Crystal record: Cd2In2O5 (P63/mmc)

This crystal was derived from Zn2In2O5 (P63mc) by replacing Zn by Cd.

How was it computed?
PBE: plane-wave DFT (VASP), gave the structure
MACE-MPA-0: machine-learned potential, relaxed for itself
LDA: all-electron DFT (FLEUR), at the PBE geometry

Computing times, on virtual CPUs of a shared server
Method | k-points | One run
PBE (VASP) | 8×8×1 | not given
LDA (FLEUR) | 8×8×1 | 13 min on 6 CPUs
MACE-MPA-0 | n/a | under 1 s on 1 CPU
One run is the wall time to compute the 18-atom cell from scratch, at fixed geometry with those k-points, plus any analysis of its bands, orbitals and charges, which differs between methods.

Where are the atoms?
The crystal is hexagonal (P63/mmc). Its primitive cell in POSCAR format:
Cd2In2O5
1.0
3.593 0 0
-1.7965 3.1116 0
0 0 24.6972
O Cd In
10 4 4
Direct
0.3333 0.6667 0.0271
0.6667 0.3333 0.5271
0.6667 0.3333 0.1484
0.3333 0.6667 0.6484
0.3333 0.6667 0.2289
0.6667 0.3333 0.7289
0.6667 0.3333 0.3503
0.3333 0.6667 0.8503
0.3333 0.6667 0.4387
0.6667 0.3333 0.9387
0.6667 0.3333 0.0581
0.3333 0.6667 0.5581
0.3333 0.6667 0.3192
0.6667 0.3333 0.8192
0 0 0.1887
0 0 0.6887
0.6667 0.3333 0.4387
0.3333 0.6667 0.9387

What does the calculation predict?
Band gap (eV): PBE gives 0.09, LDA gives 0.00
Formation energy (eV/atom): PBE gives −1.282, MACE-MPA-0 gives −1.432
Volume per atom (Å³): PBE gives 15.34, MACE-MPA-0 gives 15.34
Bulk modulus (GPa): PBE gives 116, MACE-MPA-0 gives 117
Shear modulus (GPa): PBE gives 26, MACE-MPA-0 gives 26

The PBE gap is so narrow that the bands may be crossed or inverted. The hybrid HSE06@PBE in the program GPAW has no result, as it needs a gap in the underlying bands, and they have none.

What is known of its stability?
At 0 K, PBE finds no imaginary vibration at the zone centre.